Relaxed structures: ZnSnP2

In ZnSnP2, one Sn atom in 8 was replaced by Cr, Pd or W. All runs used one cell of 32 atoms, in which the atoms and the lattice relaxed.

Cr substituting for Sn in ZnSnP2 (I-42d), 1 in 8, spin-polarized, relaxed in r2SCAN (our DFT code):
{"group": "I-4", "cell": {"a": 7.958, "c": 22.415}, "sites": [["Cr", "2a", 0, 0, 0], ["P", "8g", 0.0106, 0.7578, 0.6853], ["P", "8g", 0.0107, 0.2434, 0.9428], ["P", "8g", 0.011, 0.2619, 0.4376], ["P", "8g", 0.0117, 0.7632, 0.1882], ["Sn", "2b", 0, 0, 0.5], ["Sn", "2c", 0, 0.5, 0.25], ["Sn", "2d", 0, 0.5, 0.75], ["Sn", "8g", 0.2456, 0.7538, 0.8768], ["Zn", "4e", 0, 0, 0.2525], ["Zn", "4f", 0, 0.5, 0.5007], ["Zn", "8g", 0.2462, 0.2476, 0.8766]]}

Cr substituting for Sn in ZnSnP2 (I-42d), 1 in 8, spin-polarized, relaxed in PBEsol (our DFT code):
{"group": "I-4", "cell": {"a": 7.915, "c": 22.27}, "sites": [["Cr", "2a", 0, 0, 0], ["P", "8g", 0.0118, 0.7585, 0.6848], ["P", "8g", 0.0122, 0.2409, 0.944], ["P", "8g", 0.0123, 0.2636, 0.4377], ["P", "8g", 0.0134, 0.7652, 0.1883], ["Sn", "2b", 0, 0, 0.5], ["Sn", "2c", 0, 0.5, 0.25], ["Sn", "2d", 0, 0.5, 0.75], ["Sn", "8g", 0.2448, 0.7546, 0.8771], ["Zn", "4e", 0, 0, 0.2531], ["Zn", "4f", 0, 0.5, 0.5012], ["Zn", "8g", 0.2453, 0.2474, 0.8768]]}

Cr substituting for Sn in ZnSnP2 (I-42d), 1 in 8, spin-polarized, relaxed in r2SCAN+rVV10 (our DFT code):
{"group": "I-4", "cell": {"a": 7.931, "c": 22.332}, "sites": [["Cr", "2a", 0, 0, 0], ["P", "8g", 0.0109, 0.758, 0.6852], ["P", "8g", 0.0111, 0.2434, 0.9429], ["P", "8g", 0.0112, 0.2623, 0.4376], ["P", "8g", 0.0121, 0.7637, 0.1882], ["Sn", "2b", 0, 0, 0.5], ["Sn", "2c", 0, 0.5, 0.25], ["Sn", "2d", 0, 0.5, 0.75], ["Sn", "8g", 0.2455, 0.7539, 0.8768], ["Zn", "4e", 0, 0, 0.2527], ["Zn", "4f", 0, 0.5, 0.5008], ["Zn", "8g", 0.2461, 0.2475, 0.8766]]}

Pd substituting for Sn in ZnSnP2 (I-42d), 1 in 8, relaxed in r2SCAN (our DFT code):
{"group": "I-4", "cell": {"a": 7.992, "c": 22.177}, "sites": [["P", "8g", 0.0099, 0.2612, 0.4371], ["P", "8g", 0.01, 0.7636, 0.1874], ["P", "8g", 0.0114, 0.7576, 0.6853], ["P", "8g", 0.0144, 0.2497, 0.9451], ["Pd", "2a", 0, 0, 0], ["Sn", "2b", 0, 0, 0.5], ["Sn", "2c", 0, 0.5, 0.25], ["Sn", "2d", 0, 0.5, 0.75], ["Sn", "8g", 0.2413, 0.7513, 0.8782], ["Zn", "4e", 0, 0, 0.2523], ["Zn", "4f", 0, 0.5, 0.0002], ["Zn", "8g", 0.2452, 0.2471, 0.8771]]}

Pd substituting for Sn in ZnSnP2 (I-42d), 1 in 8, relaxed in PBEsol (our DFT code):
{"group": "I-4", "cell": {"a": 7.954, "c": 22.049}, "sites": [["P", "8g", 0.011, 0.2628, 0.4372], ["P", "8g", 0.0111, 0.7651, 0.1874], ["P", "8g", 0.0126, 0.7589, 0.6851], ["P", "8g", 0.0165, 0.2488, 0.9457], ["Pd", "2a", 0, 0, 0], ["Sn", "2b", 0, 0, 0.5], ["Sn", "2c", 0, 0.5, 0.25], ["Sn", "2d", 0, 0.5, 0.75], ["Sn", "8g", 0.2403, 0.7513, 0.8785], ["Zn", "4e", 0, 0, 0.2525], ["Zn", "4f", 0, 0.5, 0.5003], ["Zn", "8g", 0.245, 0.2471, 0.8771]]}

Pd substituting for Sn in ZnSnP2 (I-42d), 1 in 8, relaxed in SG4 (VASP):
{"group": "I-4", "cell": {"a": 7.941, "c": 21.984}, "sites": [["P", "8g", 0.0106, 0.765, 0.1875], ["P", "8g", 0.0107, 0.2625, 0.4371], ["P", "8g", 0.0122, 0.7585, 0.6851], ["P", "8g", 0.0166, 0.2488, 0.9458], ["Pd", "2a", 0, 0, 0], ["Sn", "2b", 0, 0, 0.5], ["Sn", "2c", 0, 0.5, 0.25], ["Sn", "2d", 0, 0.5, 0.75], ["Sn", "8g", 0.2398, 0.7513, 0.8786], ["Zn", "4e", 0, 0, 0.2526], ["Zn", "4f", 0, 0.5, 0.5002], ["Zn", "8g", 0.2448, 0.247, 0.877]]}

Pd substituting for Sn in ZnSnP2 (I-42d), 1 in 8, relaxed in r2SCAN+rVV10 (our DFT code):
{"group": "I-4", "cell": {"a": 7.966, "c": 22.084}, "sites": [["P", "8g", 0.0102, 0.7641, 0.1875], ["P", "8g", 0.0102, 0.2615, 0.4371], ["P", "8g", 0.0117, 0.7578, 0.6852], ["P", "8g", 0.0151, 0.2498, 0.9453], ["Pd", "2a", 0, 0, 0], ["Sn", "2b", 0, 0, 0.5], ["Sn", "2c", 0, 0.5, 0.25], ["Sn", "2d", 0, 0.5, 0.75], ["Sn", "8g", 0.2409, 0.7514, 0.8783], ["Zn", "4e", 0, 0, 0.2525], ["Zn", "4f", 0, 0.5, 0.0002], ["Zn", "8g", 0.2451, 0.247, 0.8771]]}

W substituting for Sn in ZnSnP2 (I-42d), 1 in 8, spin-polarized, relaxed in r2SCAN (our DFT code):
{"group": "I-4", "cell": {"a": 7.971, "c": 22.515}, "sites": [["P", "8g", 0.0104, 0.2469, 0.9417], ["P", "8g", 0.0108, 0.2613, 0.4376], ["P", "8g", 0.0114, 0.7622, 0.1879], ["P", "8g", 0.0116, 0.759, 0.6863], ["Sn", "2b", 0, 0, 0.5], ["Sn", "2c", 0, 0.5, 0.25], ["Sn", "2d", 0, 0.5, 0.75], ["Sn", "8g", 0.2477, 0.7516, 0.8758], ["W", "2a", 0, 0, 0], ["Zn", "4e", 0, 0, 0.2514], ["Zn", "4f", 0, 0.5, 0.5002], ["Zn", "8g", 0.2482, 0.2484, 0.8759]]}

W substituting for Sn in ZnSnP2 (I-42d), 1 in 8, spin-polarized, relaxed in PBEsol (our DFT code):
{"group": "I-4", "cell": {"a": 7.93, "c": 22.401}, "sites": [["P", "8g", 0.012, 0.2629, 0.4377], ["P", "8g", 0.0125, 0.2459, 0.9422], ["P", "8g", 0.0129, 0.7638, 0.1879], ["P", "8g", 0.0132, 0.7602, 0.6861], ["Sn", "2b", 0, 0, 0.5], ["Sn", "2c", 0, 0.5, 0.25], ["Sn", "2d", 0, 0.5, 0.75], ["Sn", "8g", 0.2472, 0.7519, 0.876], ["W", "2a", 0, 0, 0], ["Zn", "4e", 0, 0, 0.2515], ["Zn", "4f", 0, 0.5, 0.5005], ["Zn", "8g", 0.2482, 0.7516, 0.124]]}

W substituting for Sn in ZnSnP2 (I-42d), 1 in 8, spin-polarized, relaxed in r2SCAN+rVV10 (our DFT code):
{"group": "I-4", "cell": {"a": 7.943, "c": 22.436}, "sites": [["P", "8g", 0.0108, 0.2473, 0.9416], ["P", "8g", 0.0111, 0.2617, 0.4376], ["P", "8g", 0.0117, 0.7626, 0.1879], ["P", "8g", 0.012, 0.7593, 0.6862], ["Sn", "2b", 0, 0, 0.5], ["Sn", "2c", 0, 0.5, 0.25], ["Sn", "2d", 0, 0.5, 0.75], ["Sn", "8g", 0.2477, 0.7516, 0.8758], ["W", "2a", 0, 0, 0], ["Zn", "4e", 0, 0, 0.2514], ["Zn", "4f", 0, 0.5, 0.5003], ["Zn", "8g", 0.2482, 0.2484, 0.876]]}
